Computed properties of Ca2Co4Si2GeSb (Amm2)

Ca2Co4Si2GeSb was derived from CaCo2SiGe (I4mm) by replacing 50% of the Ge by Sb in an ordered pattern.

How was it computed?
Our DFT code relaxed the cell in r2SCAN, with our DFT code's soft PAW datasets, plane waves to 500 eV, Gaussian smearing of 0.1 eV. A copy was also relaxed with the hybrid HSE06 (our DFT code) and PBEsol (our DFT code).

Computing times, on virtual CPUs of a shared Intel Xeon server
Method | k-points | One run
r2SCAN (our DFT code) | 6×5×6 | 5.1 min on 1 CPU
PBEsol (our DFT code) | 6×5×6 | 2.9 min on 1 CPU
SCAN+rVV10 (VASP) | 6×5×6 | not given
r2SCAN (our DFT code, second run) | 6×5×6 | 3.1 min on 1 CPU
HSE06 (our DFT code) | 6×5×6 | 3 min on 6 CPUs
HISS (our DFT code) | 6×5×6 | 3.3 min on 6 CPUs
PBEsol+DMFT (w2dynamics) | 8×6×8 | not given
One run is the wall time to compute the 10-atom cell from scratch, at fixed geometry with those k-points, plus any analysis of its bands, orbitals and charges, which differs between methods. DMFT's k-points and times are for primitive cells, which can have fewer atoms, and one run covers its bands and all the iterations of its loop.

The properties listed below are for a state with no moment on Co. HSE06 tends to make a metal's bands too wide and its moments too large, so a GGA is often nearer to measurement. The density of states is a broadened average over interpolated bands, and can be 20% or more from the value at the Fermi level itself.

What does the calculation predict?
Property | r2SCAN | HSE06 | PBEsol
Formation energy (eV/atom) | −0.440 | −0.302 | −0.549
Volume per atom (Å³) | 16.17 | 16.01 | 15.85
Bulk modulus (GPa) | n/a | n/a | 109
Density of states within 0.4 eV of E_F (states/eV per atom) | 0.52 | 0.23 | 0.60

It has no band gap in r2SCAN, and the states at the Fermi level are mainly Co d. It has none in HSE06 or HISS either. Dynamical mean-field theory (PBEsol+DMFT in w2dynamics; U = 7.3 eV and J = 0.88 eV on Co d; a static U of 2 eV on Sb p) describes the paramagnet at 600 K. Such results depend on U and J, and some true Mott insulators stay metals. The paramagnet is a Fermi liquid. It has a mass enhancement of 1.3 and no large unscreened d moment.

What is known of its stability?
At 0 K, r2SCAN finds no imaginary vibration at the zone centre. Its r2SCAN energy of mixing from CaCo2SiGe and CaCo2SiSb in the I4mm structure is +10 meV/atom.

Where are the atoms?
The crystal is orthorhombic (Amm2). Its primitive cell in extended XYZ format, in Å:
10
Lattice="3.9406 3.9406 0 3.9465 -3.9465 0 -1.9703 -1.9703 -5.1983" pbc="T T T"
Si 0 0 -3.834
Si 3.944 -0.003 -3.708
Ca 1.97 1.97 -5.135
Ca 1.973 -1.973 -5.125
Co 1.995 -3.994 -2.704
Co 1.952 0.047 -2.704
Co 3.994 -1.995 -2.704
Co -0.047 -1.952 -2.704
Sb 1.973 -1.973 -1.303
Ge 1.97 1.97 -1.365